Relaxed structures: Sn3Si13

In Sn3Si13, one Si atom in 26 (site 5 of 13) was replaced by Co or As. All runs used one cell of 32 atoms, in which the atoms and the lattice relaxed.

Sn3Si13 (Cm), relaxed in r2SCAN:
{"group": "Cm", "cell": {"a": 26.111, "b": 3.994, "c": 6.935, "beta": 95.29}, "sites": [["Si", "2a", 0.0577, 0, 0.6867], ["Si", "2a", 0.0729, 0.5, 0.191], ["Si", "2a", 0.0901, 0.5, 0.5412], ["Si", "2a", 0.0958, 0, 0.021], ["Si", "2a", 0.1804, 0.5, 0.5893], ["Si", "2a", 0.1866, 0, 0.0369], ["Si", "2a", 0.2207, 0.5, 0.9076], ["Si", "2a", 0.314, 0.5, 0.9361], ["Si", "2a", 0.3459, 0, 0.7985], ["Si", "2a", 0.3481, 0.5, 0.2628], ["Si", "2a", 0.4364, 0, 0.8015], ["Si", "2a", 0.4377, 0.5, 0.3234], ["Si", "2a", 0.4656, 0.5, 0.6556], ["Sn", "2a", 0.2096, 0, 0.4036], ["Sn", "2a", 0.3153, 0, 0.4381], ["Sn", "2a", 0.4741, 0, 0.1567]]}

Sn3Si13 (started in Cm), relaxed in PBEsol (doubtful: it relaxed to a cell whose proportions differ from the given one's by over 8%):
32
Lattice="0 7.9696 0.0001 0.6217 -3.9849 -6.8848 -13.0084 -1.9925 0.0317" pbc="T T T"
Si -9.907 -1.993 -6.722
Si -9.907 1.992 -6.722
Si -7.552 -1.992 -6.619
Si -7.552 1.992 -6.619
Sn -0.134 -1.993 -5.802
Sn -0.134 1.992 -5.802
Si -10.588 -3.985 -5.539
Si -10.588 0 -5.539
Si -3.495 0 -5.07
Si -3.495 3.985 -5.07
Si -1.199 0 -4.656
Si -1.199 3.984 -4.656
Sn -7.202 -1.992 -4.09
Sn -7.202 1.993 -4.09
Sn -4.464 -1.992 -3.859
Sn -4.464 1.993 -3.859
Si -10.387 0 -3.128
Si -10.387 3.985 -3.128
Si -8.066 0 -2.797
Si -8.066 3.985 -2.797
Si -0.692 0 -2.367
Si -0.692 3.985 -2.367
Si -11.325 -1.992 -2.131
Si -11.325 1.992 -2.131
Si -3.888 1.992 -1.376
Si -1.533 1.993 -1.36
Si -3.888 5.977 -1.376
Si -1.533 5.977 -1.36
Si -7.201 0 -0.612
Si -7.201 3.985 -0.612
Si -4.799 0 -0.432
Si -4.799 3.985 -0.432

Sn3Si13 (started in Cm), relaxed in HSE06:
32
Lattice="0.0005 7.9706 0.0005 0.6225 -3.9857 -6.8955 -13.0561 -1.9935 0.0293" pbc="T T T"
Si -9.947 -1.994 -6.728
Si -9.947 1.992 -6.728
Si -7.587 -1.993 -6.624
Si -7.587 1.992 -6.624
Sn -0.15 -1.993 -5.813
Sn -0.15 1.992 -5.812
Si -10.651 -3.986 -5.552
Si -10.651 -0.001 -5.552
Si -3.509 0 -5.073
Si -3.509 3.985 -5.073
Si -1.208 -0.001 -4.662
Si -1.207 3.985 -4.662
Sn -7.212 -1.993 -4.099
Sn -7.212 1.992 -4.098
Sn -4.478 -1.993 -3.863
Sn -4.478 1.992 -3.863
Si -10.417 -0.001 -3.138
Si -10.416 3.984 -3.137
Si -8.09 -0.001 -2.815
Si -8.09 3.985 -2.815
Si -0.684 0 -2.372
Si -0.684 3.985 -2.371
Si -11.356 -1.993 -2.134
Si -11.356 1.992 -2.133
Si -3.9 1.992 -1.381
Si -1.538 1.993 -1.363
Si -3.9 5.978 -1.381
Si -1.538 5.978 -1.362
Si -7.237 0 -0.622
Si -7.236 3.985 -0.621
Si -4.819 0 -0.429
Si -4.819 3.985 -0.429

Co substituting for Si (site 5 of 13) in Sn3Si13 (Cm), 1 in 26, relaxed in r2SCAN:
32
Lattice="0.0848 7.8803 0.0177 0.5908 -3.949 -6.8846 -13.0759 -2.1113 0.0453" pbc="T T T"
Si -9.996 -2.17 -6.684
Si -7.66 -2.069 -6.725
Si -7.418 1.69 -6.735
Si -9.826 1.781 -6.7
Sn -0.128 -1.994 -5.797
Sn -0.097 1.973 -5.81
Si -10.637 -4.142 -5.502
Si -10.621 -0.162 -5.523
Si -3.488 0.015 -5.116
Si -3.474 3.931 -5.071
Si -1.206 0.004 -4.626
Si -1.2 3.937 -4.618
Sn -7.276 -2.176 -4.133
Sn -7.209 1.872 -4.127
Sn -4.542 -1.944 -3.86
Sn -4.476 1.959 -3.799
Si -10.395 -0.145 -3.119
Si -10.326 3.782 -3.074
Si -8.071 -0.144 -2.824
Si -8.021 3.768 -2.481
Si -0.662 0.029 -2.351
Si -0.645 3.95 -2.346
Si -11.349 -2.11 -2.105
Si -11.34 1.817 -2.099
Si -1.466 5.943 -1.356
Si -3.811 5.968 -1.379
Si -1.551 1.997 -1.334
Si -3.933 2.06 -1.32
Si -7.257 -0.126 -0.633
Co -7.137 3.717 -0.49
Si -4.846 0.038 -0.443
Si -4.885 4.089 -0.434

Co substituting for Si (site 5 of 13) in Sn3Si13 (Cm), 1 in 26, relaxed in PBEsol (doubtful: it relaxed to a cell whose proportions differ from the given one's by over 8%):
32
Lattice="0.092 7.83 0.0219 0.5883 -3.9269 -6.8719 -13.0286 -2.1104 0.0508" pbc="T T T"
Si -7.635 -2.054 -6.751
Si -7.364 1.633 -6.752
Si -9.964 -2.175 -6.673
Si -9.762 1.748 -6.684
Sn -0.102 -1.985 -5.781
Sn -0.072 1.961 -5.794
Si -10.563 -4.141 -5.478
Si -10.55 -0.177 -5.496
Si -3.461 0.017 -5.109
Si -3.465 3.9 -5.059
Si -1.189 0.003 -4.604
Si -1.196 3.912 -4.602
Sn -7.29 -2.205 -4.153
Sn -7.21 1.858 -4.144
Sn -4.556 -1.926 -3.86
Sn -4.473 1.939 -3.775
Si -10.353 -0.157 -3.099
Si -10.278 3.742 -3.055
Si -8.034 -0.164 -2.814
Si -7.988 3.714 -2.415
Si -0.657 0.033 -2.333
Si -0.65 3.925 -2.335
Si -11.307 -2.11 -2.091
Si -11.308 1.793 -2.088
Si -3.793 5.949 -1.382
Si -1.55 1.986 -1.32
Si -3.928 2.07 -1.297
Si -1.456 5.909 -1.344
Si -7.227 -0.142 -0.625
Co -7.07 3.662 -0.473
Si -4.836 0.051 -0.442
Si -4.87 4.094 -0.425

Co substituting for Si (site 5 of 13) in Sn3Si13 (Cm), 1 in 26, relaxed in HSE06:
32
Lattice="0.0971 7.8773 0.0143 0.5862 -3.9436 -6.8411 -13.1011 -2.1307 0.0468" pbc="T T T"
Si -7.736 -2.103 -6.675
Si -7.427 1.643 -6.684
Si -9.832 1.753 -6.657
Si -10.056 -2.204 -6.636
Sn -0.1 1.976 -5.776
Sn -0.127 -2.002 -5.746
Si -10.665 -4.178 -5.451
Si -10.651 -0.185 -5.488
Si -3.482 0.031 -5.101
Si -3.482 3.94 -5.042
Si -1.199 0.004 -4.611
Si -1.205 3.934 -4.601
Sn -7.301 -2.192 -4.105
Sn -7.199 1.845 -4.074
Sn -4.561 -1.924 -3.871
Sn -4.465 1.962 -3.787
Si -10.415 -0.158 -3.096
Si -10.334 3.765 -3.033
Si -8.09 -0.168 -2.8
Si -8.021 3.745 -2.456
Si -0.66 0.045 -2.34
Si -0.649 3.953 -2.338
Si -11.373 -2.119 -2.088
Si -11.372 1.797 -2.086
Si -3.79 6.008 -1.408
Si -1.45 5.957 -1.362
Si -1.55 2.004 -1.318
Si -3.933 2.075 -1.313
Si -7.275 -0.157 -0.616
Co -7.087 3.646 -0.463
Si -4.845 4.137 -0.464
Si -4.863 0.052 -0.446

As substituting for Si (site 5 of 13) in Sn3Si13 (Cm), 1 in 26, relaxed in r2SCAN:
32
Lattice="-0.0008 8.052 0.0001 0.6091 -4.0261 -6.8915 -13.0099 -2.0118 0.0068" pbc="T T T"
Si -9.937 -2.017 -6.752
Si -9.938 2.019 -6.752
Si -7.589 -2.109 -6.632
Si -7.591 2.111 -6.632
Sn -0.149 -2.012 -5.8
Sn -0.151 2.014 -5.811
Si -10.588 -4.025 -5.565
Si -10.599 0.001 -5.581
Si -3.498 0 -5.056
Si -3.496 4.025 -5.085
Si -1.194 0.003 -4.658
Si -1.197 4.024 -4.662
Sn -7.192 -2.006 -4.106
Sn -7.192 2.009 -4.105
Sn -4.456 -2.023 -3.875
Sn -4.456 2.022 -3.873
Si -10.418 0.001 -3.156
Si -10.427 4.027 -3.132
Si -8.094 4.028 -2.862
Si -8.091 0.001 -2.849
Si -0.701 0.002 -2.361
Si -0.699 4.025 -2.367
Si -11.33 -2.006 -2.145
Si -11.33 2.007 -2.146
Si -3.889 2.006 -1.385
Si -1.529 2.018 -1.36
Si -3.892 6.045 -1.387
Si -1.532 6.035 -1.367
Si -7.203 0.001 -0.671
As -7.23 4.027 -0.594
Si -4.797 0 -0.445
Si -4.727 4.025 -0.432

As substituting for Si (site 5 of 13) in Sn3Si13 (Cm), 1 in 26, relaxed in PBEsol (doubtful: it relaxed to a cell whose proportions differ from the given one's by over 8%):
32
Lattice="-0.0009 8.0365 -0.0003 0.6052 -4.018 -6.8674 -12.9513 -2.0077 0.0046" pbc="T T T"
Si -9.895 -2.009 -6.737
Si -9.895 2.011 -6.737
Si -7.553 -2.101 -6.619
Si -7.554 2.104 -6.618
Sn -0.125 -2.007 -5.777
Sn -0.136 2.01 -5.789
Si -10.529 0.001 -5.558
Si -10.506 -4.017 -5.543
Si -3.478 4.019 -5.074
Si -3.484 0 -5.041
Si -1.183 0.002 -4.645
Si -1.185 4.018 -4.65
Sn -7.177 -1.999 -4.096
Sn -7.174 2.003 -4.094
Sn -4.443 -2.02 -3.865
Sn -4.438 2.021 -3.862
Si -10.386 0.001 -3.14
Si -10.395 4.019 -3.116
Si -8.066 4.02 -2.85
Si -8.065 0.002 -2.83
Si -0.713 0.002 -2.351
Si -0.71 4.017 -2.358
Si -11.294 -2.002 -2.141
Si -11.293 2.004 -2.142
Si -3.874 2.003 -1.379
Si -1.521 2.015 -1.352
Si -3.879 6.032 -1.382
Si -1.526 6.022 -1.36
Si -7.157 0.002 -0.668
As -7.188 4.019 -0.593
Si -4.771 -0.001 -0.45
Si -4.706 4.017 -0.434
